Relaxed structures: Cd7HgS7Se

A uniaxial stress strained Cd7HgS7Se along [0001]. Positive strain is tensile. Indices refer to the conventional cell of the ordered crystal (R3m). The atoms and the rest of the lattice relaxed, so that the only stress is the imposed one.

Cd7HgS7Se (R3m), -1% uniaxial strain along [0001], relaxed in r2SCAN (VASP):
{"group": "R3m", "cell": {"a": 4.199, "c": 81.274}, "sites": [["Cd", "3a", 0, 0, 0.1231], ["Cd", "3a", 0, 0, 0.2507], ["Cd", "3a", 0, 0, 0.3741], ["Cd", "3a", 0, 0, 0.6251], ["Cd", "3a", 0, 0, 0.7486], ["Cd", "3a", 0, 0, 0.8761], ["Cd", "3a", 0, 0, 0.9996], ["Hg", "3a", 0, 0, 0.5017], ["S", "3a", 0, 0, 0.0309], ["S", "3a", 0, 0, 0.282], ["S", "3a", 0, 0, 0.4054], ["S", "3a", 0, 0, 0.5331], ["S", "3a", 0, 0, 0.6565], ["S", "3a", 0, 0, 0.7799], ["S", "3a", 0, 0, 0.9075], ["Se", "3a", 0, 0, 0.1557]]}

Cd7HgS7Se (R3m), -1% uniaxial strain along [0001], relaxed in PBEsol (VASP):
{"group": "R3m", "cell": {"a": 4.164, "c": 80.581}, "sites": [["Cd", "3a", 0, 0, 0.0004], ["Cd", "3a", 0, 0, 0.1238], ["Cd", "3a", 0, 0, 0.2514], ["Cd", "3a", 0, 0, 0.3749], ["Cd", "3a", 0, 0, 0.6259], ["Cd", "3a", 0, 0, 0.7493], ["Cd", "3a", 0, 0, 0.877], ["Hg", "3a", 0, 0, 0.4982], ["S", "3a", 0, 0, 0.0925], ["S", "3a", 0, 0, 0.2201], ["S", "3a", 0, 0, 0.3435], ["S", "3a", 0, 0, 0.4669], ["S", "3a", 0, 0, 0.5946], ["S", "3a", 0, 0, 0.718], ["S", "3a", 0, 0, 0.9691], ["Se", "3a", 0, 0, 0.8444]]}

Cd7HgS7Se (R3m), +1% uniaxial strain along [0001], relaxed in r2SCAN (VASP):
{"group": "R3m", "cell": {"a": 4.173, "c": 82.916}, "sites": [["Cd", "3a", 0, 0, 0.1234], ["Cd", "3a", 0, 0, 0.2509], ["Cd", "3a", 0, 0, 0.3744], ["Cd", "3a", 0, 0, 0.6254], ["Cd", "3a", 0, 0, 0.7489], ["Cd", "3a", 0, 0, 0.8763], ["Cd", "3a", 0, 0, 0.9999], ["Hg", "3a", 0, 0, 0.502], ["S", "3a", 0, 0, 0.0307], ["S", "3a", 0, 0, 0.2817], ["S", "3a", 0, 0, 0.4052], ["S", "3a", 0, 0, 0.5328], ["S", "3a", 0, 0, 0.6562], ["S", "3a", 0, 0, 0.7797], ["S", "3a", 0, 0, 0.9072], ["Se", "3a", 0, 0, 0.1555]]}

Cd7HgS7Se (R3m), +1% uniaxial strain along [0001], relaxed in PBEsol (VASP):
{"group": "R3m", "cell": {"a": 4.138, "c": 82.209}, "sites": [["Cd", "3a", 0, 0, 0.1233], ["Cd", "3a", 0, 0, 0.2509], ["Cd", "3a", 0, 0, 0.3743], ["Cd", "3a", 0, 0, 0.6254], ["Cd", "3a", 0, 0, 0.7488], ["Cd", "3a", 0, 0, 0.8764], ["Cd", "3a", 0, 0, 0.9999], ["Hg", "3a", 0, 0, 0.502], ["S", "3a", 0, 0, 0.0307], ["S", "3a", 0, 0, 0.2817], ["S", "3a", 0, 0, 0.4052], ["S", "3a", 0, 0, 0.5328], ["S", "3a", 0, 0, 0.6562], ["S", "3a", 0, 0, 0.7797], ["S", "3a", 0, 0, 0.9072], ["Se", "3a", 0, 0, 0.1555]]}

Cd7HgS7Se (R3m), +2% uniaxial strain along [0001], relaxed in r2SCAN (VASP):
{"group": "R3m", "cell": {"a": 4.16, "c": 83.737}, "sites": [["Cd", "3a", 0, 0, 0.1235], ["Cd", "3a", 0, 0, 0.251], ["Cd", "3a", 0, 0, 0.3745], ["Cd", "3a", 0, 0, 0.6255], ["Cd", "3a", 0, 0, 0.749], ["Cd", "3a", 0, 0, 0.8764], ["Cd", "3a", 0, 0, 0], ["Hg", "3a", 0, 0, 0.5021], ["S", "3a", 0, 0, 0.0306], ["S", "3a", 0, 0, 0.2816], ["S", "3a", 0, 0, 0.4051], ["S", "3a", 0, 0, 0.5327], ["S", "3a", 0, 0, 0.6561], ["S", "3a", 0, 0, 0.7796], ["S", "3a", 0, 0, 0.9071], ["Se", "3a", 0, 0, 0.1554]]}

Cd7HgS7Se (R3m), +2% uniaxial strain along [0001], relaxed in PBEsol (VASP):
{"group": "R3m", "cell": {"a": 4.125, "c": 83.023}, "sites": [["Cd", "3a", 0, 0, 0.1235], ["Cd", "3a", 0, 0, 0.251], ["Cd", "3a", 0, 0, 0.3745], ["Cd", "3a", 0, 0, 0.6255], ["Cd", "3a", 0, 0, 0.749], ["Cd", "3a", 0, 0, 0.8765], ["Cd", "3a", 0, 0, 0], ["Hg", "3a", 0, 0, 0.5021], ["S", "3a", 0, 0, 0.0306], ["S", "3a", 0, 0, 0.2816], ["S", "3a", 0, 0, 0.4051], ["S", "3a", 0, 0, 0.5327], ["S", "3a", 0, 0, 0.6561], ["S", "3a", 0, 0, 0.7796], ["S", "3a", 0, 0, 0.9071], ["Se", "3a", 0, 0, 0.1554]]}

Cd7HgS7Se (R3m), +2% uniaxial strain along [0001], other dimensions held, relaxed in r2SCAN (VASP):
{"group": "R3m", "cell": {"a": 4.186, "c": 83.737}, "sites": [["Cd", "3a", 0, 0, 0.1234], ["Cd", "3a", 0, 0, 0.2509], ["Cd", "3a", 0, 0, 0.3744], ["Cd", "3a", 0, 0, 0.6254], ["Cd", "3a", 0, 0, 0.7489], ["Cd", "3a", 0, 0, 0.8764], ["Cd", "3a", 0, 0, 0.9999], ["Hg", "3a", 0, 0, 0.502], ["S", "3a", 0, 0, 0.0306], ["S", "3a", 0, 0, 0.2816], ["S", "3a", 0, 0, 0.4051], ["S", "3a", 0, 0, 0.5327], ["S", "3a", 0, 0, 0.6561], ["S", "3a", 0, 0, 0.7796], ["S", "3a", 0, 0, 0.9071], ["Se", "3a", 0, 0, 0.1555]]}

Cd7HgS7Se (R3m), +2% uniaxial strain along [0001], other dimensions held, relaxed in PBEsol (VASP):
{"group": "R3m", "cell": {"a": 4.151, "c": 83.023}, "sites": [["Cd", "3a", 0, 0, 0.0001], ["Cd", "3a", 0, 0, 0.1236], ["Cd", "3a", 0, 0, 0.2511], ["Cd", "3a", 0, 0, 0.3746], ["Cd", "3a", 0, 0, 0.6256], ["Cd", "3a", 0, 0, 0.749], ["Cd", "3a", 0, 0, 0.8766], ["Hg", "3a", 0, 0, 0.498], ["S", "3a", 0, 0, 0.0928], ["S", "3a", 0, 0, 0.2204], ["S", "3a", 0, 0, 0.3439], ["S", "3a", 0, 0, 0.4673], ["S", "3a", 0, 0, 0.5949], ["S", "3a", 0, 0, 0.7183], ["S", "3a", 0, 0, 0.9694], ["Se", "3a", 0, 0, 0.8445]]}
